Relaxed structures: AlH3

A uniaxial stress strained AlH3 along [100]. Positive strain is tensile. The atoms and the rest of the lattice relaxed, so that the only stress is the imposed one.

AlH3 (Pnnm), relaxed in PBEsol (VASP):
{"group": "Pnnm", "cell": {"a": 5.42, "b": 7.348, "c": 5.745}, "sites": [["Al", "2c", 0, 0.5, 0], ["Al", "4g", 0.2106, 0.5859, 0.5], ["H", "2a", 0, 0, 0], ["H", "4g", 0.1011, 0.3597, 0.5], ["H", "4g", 0.1797, 0.3033, 0], ["H", "8h", 0.2037, 0.5879, 0.1998]]}

AlH3 (Pnnm), -1% uniaxial strain along [100], relaxed in PBEsol (VASP):
{"group": "Pnnm", "cell": {"a": 5.365, "b": 7.382, "c": 5.747}, "sites": [["Al", "2c", 0, 0.5, 0], ["Al", "4g", 0.2105, 0.5871, 0.5], ["H", "2a", 0, 0, 0], ["H", "4g", 0.1033, 0.3605, 0.5], ["H", "4g", 0.1802, 0.3037, 0], ["H", "8h", 0.2056, 0.5876, 0.1997]]}

AlH3 (Pnnm), +1% uniaxial strain along [100], relaxed in PBEsol (VASP):
{"group": "Pnnm", "cell": {"a": 5.474, "b": 7.315, "c": 5.743}, "sites": [["Al", "2c", 0, 0.5, 0], ["Al", "4g", 0.2106, 0.5848, 0.5], ["H", "2a", 0, 0, 0], ["H", "4g", 0.0991, 0.3589, 0.5], ["H", "4g", 0.1793, 0.303, 0], ["H", "8h", 0.2018, 0.5883, 0.1999]]}

AlH3 (Pnnm), +2% uniaxial strain along [100], relaxed in PBEsol (VASP):
{"group": "Pnnm", "cell": {"a": 5.528, "b": 7.283, "c": 5.741}, "sites": [["Al", "2c", 0, 0.5, 0], ["Al", "4g", 0.2106, 0.5837, 0.5], ["H", "2a", 0, 0, 0], ["H", "4g", 0.0971, 0.3582, 0.5], ["H", "4g", 0.1789, 0.3027, 0], ["H", "8h", 0.2, 0.5887, 0.1999]]}

AlH3 (Pnnm), +2% uniaxial strain along [100], other dimensions held, relaxed in PBEsol (VASP):
{"group": "Pnnm", "cell": {"a": 5.528, "b": 7.348, "c": 5.746}, "sites": [["Al", "2c", 0, 0.5, 0], ["Al", "4g", 0.2107, 0.5839, 0.5], ["H", "2a", 0, 0, 0], ["H", "4g", 0.0971, 0.3595, 0.5], ["H", "4g", 0.177, 0.3016, 0], ["H", "8h", 0.2005, 0.5873, 0.2]]}
